Computed properties of MgTiZr2C (P4/mmm)

MgTiZr2C was derived from MgScZr2C (P4/mmm) by replacing Sc by Ti.

Structure relaxed by r2SCAN in our DFT code. Relaxed separately: PBEsol (our DFT code).

Computing times, on virtual CPUs of a shared AMD EPYC server
Method | k-points | One run
r2SCAN (our DFT code) | 8×8×8 | 43 s on 1 CPU
PBEsol (our DFT code) | 8×8×8 | 31 s on 1 CPU
SCAN (GPAW) | 8×8×8 | not given
MS-B86bl (VASP) | 8×8×8 | not given
HSE06 (our DFT code) | 7×7×7 | 54 s on 2 CPUs
PBEsol+DMFT (w2dynamics) | 12×10×10 | not given
One run is the wall time to compute the 5-atom cell from scratch, at fixed geometry with those k-points, plus any analysis of its bands, orbitals and charges, which differs between methods. DMFT's k-points and times are for primitive cells, which can have fewer atoms, and one run covers its bands and all the iterations of its loop.

The formation energy's elemental references include diamond-cubic C. The plasma energy is the unscreened one, from the bands' slopes on the Fermi surface, which was sampled on a fine grid of its own, and not on the k-mesh. It is not the plasmon's energy, which is shifted by transitions between bands. Among metals that have been measured, Drude fits to optical data mostly come within 10% of such values for simple and noble metals. They are up to about 40% lower for transition metals and their compounds, and lower still for strongly correlated ones. The mean over directions is a root mean square. The resistivity is only the part that phonons cause in a perfect, ordered crystal, by the Boltzmann equation with harmonic phonons and no thermal expansion. In tests, half of 74 compounds measured 1.1 to 2 times r2SCAN's value, or 1.2 to 2.1 times PBEsol's, in part from their defects. A quarter measured more, carbides often several times as much, and a few about a third less than was computed. The mean over directions is the inverse of the mean conductivity, and is near a polycrystal's value.

The crystal is tetragonal (P4/mmm). Its primitive cell in extended XYZ format, in Å:
5
Lattice="4.5936 0 0 0 4.5936 0 0 0 4.269" pbc="T T T"
C 0 0 2.135
Mg 2.297 2.297 0
Ti 0 0 0
Zr 0 2.297 2.135
Zr 2.297 0 2.135

At 0 K, r2SCAN finds no imaginary vibration in a supercell of 135 atoms.

Property | r2SCAN | PBEsol
Formation energy (eV/atom) | −0.419 | −0.363
Volume per atom (Å³) | 18.02 | 17.56
Resistivity from phonons at 300 K (mean over directions), in μΩ cm | 37.1 | 34.9
Drude plasma energy (mean over directions), in eV | 3.52 | 3.60

It has no band gap in r2SCAN, and the states at the Fermi level are mainly Zr d and Ti d. It has none in HSE06 either. Dynamical mean-field theory (PBEsol+DMFT in w2dynamics; U = 3.7 eV and J = 0.57 eV on Ti d) describes the paramagnet at 600 K. Such results depend on U and J. The paramagnet is a Fermi liquid. It has a mass enhancement of 1.1 and no large unscreened d moment.